Crystal record: SrRh2Zn2 (I4/mmm)

The starting structure is a calculated one from the Alexandria database (agm002951344).

r2SCAN: meta-GGA DFT (our DFT code), gave the structure
HSE06: hybrid DFT (our DFT code), at the r2SCAN geometry
PBEsol: plane-wave DFT (our DFT code), relaxed for itself
MACE-MPA-0: machine-learned potential, relaxed for itself

Computing times, on virtual CPUs of a shared AMD EPYC server
Method | k-points | One run
r2SCAN (our DFT code) | 8×8×8 | 38 s on 1 CPU
r2SCAN (VASP) | 8×8×8 | not given
PBEsol (our DFT code) | 8×8×8 | 20 s on 1 CPU
MVS (VASP) | 8×8×8 | not given
r2SCAN+D3(BJ)-ATM (our DFT code) | 8×8×8 | 26 s on 1 CPU
HSE06 (our DFT code) | 8×8×8 | 58 s on 6 CPUs
MACE-MPA-0 | n/a | under 1 s on 1 CPU
PBEsol+DMFT (w2dynamics) | 8×8×8 | not given
One run is the wall time to compute the 5-atom cell from scratch, at fixed geometry with those k-points, plus any analysis of its bands, orbitals and charges, which differs between methods. DMFT's k-points and times are for primitive cells, which can have fewer atoms, and one run covers its bands and all the iterations of its loop.

HSE06 tends to make a metal's bands too wide and its moments too large, so a GGA is often nearer to measurement. The density of states is a broadened average over interpolated bands, and can be 20% or more from the value at the Fermi level itself.

data_SrRh2Zn2
_symmetry_space_group_name_H-M 'I4/mmm'
_symmetry_Int_Tables_number 139
_cell_length_a 4.29
_cell_length_b 4.29
_cell_length_c 10.279
_cell_angle_alpha 90
_cell_angle_beta 90
_cell_angle_gamma 90
loop_
_atom_site_label
_atom_site_fract_x
_atom_site_fract_y
_atom_site_fract_z
Zn1 0 0.5 0.25
Sr1 0 0 0
Rh1 0 0 0.379

Property | Method and value
Formation energy (eV/atom) | r2SCAN gives −0.353, PBEsol gives −0.258, MACE-MPA-0 gives −0.325
Volume per atom (Å³) | r2SCAN gives 18.91, PBEsol gives 18.54, MACE-MPA-0 gives 19.85
Bulk modulus (GPa) | PBEsol gives 101, MACE-MPA-0 gives 72
Density of states at E_F (states/eV per atom) | r2SCAN gives 0.40, HSE06 gives 0.32, PBEsol gives 0.42
Shear modulus (GPa) | PBEsol gives 32, MACE-MPA-0 gives 26
Debye temperature from elasticity (K) | PBEsol gives 259, MACE-MPA-0 gives 238
Highest phonon at Γ (cm⁻¹) | PBEsol gives 224, MACE-MPA-0 gives 173

It has no band gap in r2SCAN. It has none in HSE06 either. Dynamical mean-field theory (PBEsol+DMFT in w2dynamics; U = 4.5 eV and J = 0.67 eV on Rh d) describes the paramagnet at 600 K. Such results depend on U and J. The paramagnet is a Fermi liquid. It has a mass enhancement of 1.1 and no large unscreened d moment.

At 0 K, PBEsol finds no imaginary vibration at the zone centre.